Relaxed structures: Sr2AlTaO6

Biaxial strain was applied to Sr2AlTaO6 in the (110) plane. Positive strain is tensile. Indices refer to the conventional cell of the ordered crystal (P4/mmm). The atoms and the rest of the lattice relaxed, so that the only stress is the imposed one.

Sr2AlTaO6 (P4/mmm), -0.75% biaxial strain in the (110) plane, relaxed in r2SCAN (VASP):
{"group": "Cmmm", "cell": {"a": 5.519, "b": 5.586, "c": 7.754}, "sites": [["Al", "2a", 0, 0, 0], ["O", "4e", 0.25, 0.25, 0], ["O", "4f", 0.25, 0.25, 0.5], ["O", "4k", 0, 0, 0.2481], ["Sr", "4l", 0, 0.5, 0.2169], ["Ta", "2d", 0, 0, 0.5]]}

Sr2AlTaO6 (P4/mmm), -0.75% biaxial strain in the (110) plane, relaxed in PBEsol (VASP):
{"group": "Cmmm", "cell": {"a": 5.508, "b": 5.576, "c": 7.739}, "sites": [["Al", "2a", 0, 0, 0], ["O", "4e", 0.25, 0.25, 0], ["O", "4f", 0.25, 0.25, 0.5], ["O", "4k", 0, 0, 0.2478], ["Sr", "4l", 0, 0.5, 0.2166], ["Ta", "2d", 0, 0, 0.5]]}

Sr2AlTaO6 (P4/mmm), +0.75% biaxial strain in the (110) plane, relaxed in r2SCAN (VASP):
{"group": "Cmmm", "cell": {"a": 5.536, "b": 5.602, "c": 7.871}, "sites": [["Al", "2a", 0, 0, 0], ["O", "4e", 0.25, 0.25, 0], ["O", "4f", 0.25, 0.25, 0.5], ["O", "4k", 0, 0, 0.2497], ["Sr", "4l", 0, 0.5, 0.216], ["Ta", "2d", 0, 0, 0.5]]}

Sr2AlTaO6 (P4/mmm), +0.75% biaxial strain in the (110) plane, relaxed in PBEsol (VASP):
{"group": "Cmmm", "cell": {"a": 5.524, "b": 5.591, "c": 7.856}, "sites": [["Al", "2a", 0, 0, 0], ["O", "4e", 0.25, 0.25, 0], ["O", "4f", 0.25, 0.25, 0.5], ["O", "4k", 0, 0, 0.2494], ["Sr", "4l", 0, 0.5, 0.2156], ["Ta", "2d", 0, 0, 0.5]]}

Sr2AlTaO6 (P4/mmm), +1.5% biaxial strain in the (110) plane, relaxed in r2SCAN (VASP):
{"group": "Cmmm", "cell": {"a": 5.511, "b": 5.644, "c": 7.93}, "sites": [["Al", "2a", 0, 0, 0], ["O", "4e", 0.25, 0.25, 0], ["O", "4f", 0.25, 0.25, 0.5], ["O", "4k", 0, 0, 0.2506], ["Sr", "4l", 0, 0.5, 0.2156], ["Ta", "2d", 0, 0, 0.5]]}

Sr2AlTaO6 (P4/mmm), +1.5% biaxial strain in the (110) plane, relaxed in PBEsol (VASP):
{"group": "Cmmm", "cell": {"a": 5.499, "b": 5.633, "c": 7.914}, "sites": [["Al", "2a", 0, 0, 0], ["O", "4e", 0.25, 0.25, 0], ["O", "4f", 0.25, 0.25, 0.5], ["O", "4k", 0, 0, 0.2503], ["Sr", "4l", 0, 0.5, 0.2152], ["Ta", "2d", 0, 0, 0.5]]}

Sr2AlTaO6 (P4/mmm), +1.5% biaxial strain in the (110) plane, other dimensions held, relaxed in r2SCAN (VASP):
{"group": "Cmmm", "cell": {"a": 5.56, "b": 5.644, "c": 7.93}, "sites": [["Al", "2a", 0, 0, 0], ["O", "4e", 0.25, 0.25, 0], ["O", "4f", 0.25, 0.25, 0.5], ["O", "4k", 0, 0, 0.2506], ["Sr", "4l", 0, 0.5, 0.2156], ["Ta", "2d", 0, 0, 0.5]]}

Sr2AlTaO6 (P4/mmm), +1.5% biaxial strain in the (110) plane, other dimensions held, relaxed in PBEsol (VASP):
{"group": "Cmmm", "cell": {"a": 5.55, "b": 5.633, "c": 7.914}, "sites": [["Al", "2a", 0, 0, 0], ["O", "4e", 0.25, 0.25, 0], ["O", "4f", 0.25, 0.25, 0.5], ["O", "4k", 0, 0, 0.2503], ["Sr", "4l", 0, 0.5, 0.2151], ["Ta", "2d", 0, 0, 0.5]]}
